Relaxed structures: Ge5SiN8

One point defect at a time was put into Ge5SiN8: N vacancy (site 3 of 8); N vacancy (site 6 of 8). The perfect cell has 28 atoms. Its lattice was held, and the atoms relaxed.

A neutral N vacancy (site 3 of 8) in Ge5SiN8 (Pm), 28-atom cell, relaxed in PBEsol (Quantum ESPRESSO):
27
Lattice="-6.1087 0 0 0 7.989 -0.0001 3.0543 3.9728 -6.913" pbc="T T T"
N -3.054 9.403 -6.743
N 0 9.412 -6.736
Ge -1.531 9.37 -5.745
Ge 1.531 9.37 -5.745
Si -1.532 6.3 -5.262
Si 1.532 6.3 -5.262
N -3.054 5.483 -4.831
N 0 5.495 -4.831
N -1.528 2.871 -4.646
N 1.528 2.871 -4.646
N -1.535 7.92 -4.624
N 1.535 7.92 -4.624
Ge 0 3.757 -4.155
Ge -3.054 3.749 -4.111
Ge -4.647 8.302 -2.799
Ge -1.462 8.302 -2.799
N 0 3.92 -2.327
N -3.054 3.998 -2.292
N -3.054 9.095 -2.273
N -4.603 6.566 -2.113
N -1.506 6.566 -2.113
Ge 0 5.637 -1.654
Ge -3.054 5.712 -1.64
Ge 0 2.459 -1.181
Ge -3.054 2.56 -1.137
N -4.591 2.509 -0.098
N -1.518 2.509 -0.098

A neutral N vacancy (site 6 of 8) in Ge5SiN8 (Pm), 28-atom cell, spin-polarized, relaxed in PBEsol (Quantum ESPRESSO):
27
Lattice="-6.1087 0 0 0 7.989 -0.0001 3.0543 3.9728 -6.913" pbc="T T T"
N -3.054 9.397 -6.728
Ge -1.466 9.38 -5.796
Ge 1.466 9.38 -5.796
Si -1.527 6.293 -5.278
Si 1.527 6.293 -5.278
N -3.054 5.492 -4.845
N 0 5.492 -4.833
N -1.52 2.881 -4.657
N 1.52 2.881 -4.657
N -1.528 7.914 -4.648
N 1.528 7.914 -4.648
Ge -3.054 3.762 -4.124
Ge 0 3.756 -4.119
Ge -4.584 8.244 -2.839
Ge -1.525 8.244 -2.839
N -3.054 3.988 -2.264
N 0 3.988 -2.301
N -3.054 9.102 -2.316
N 0 9.109 -2.297
N -4.563 6.562 -2.08
N -1.546 6.562 -2.08
Ge 0 5.685 -1.621
Ge -3.054 5.668 -1.501
Ge -3.054 2.531 -1.148
Ge 0 2.568 -1.142
N -4.576 2.497 -0.108
N -1.533 2.497 -0.108
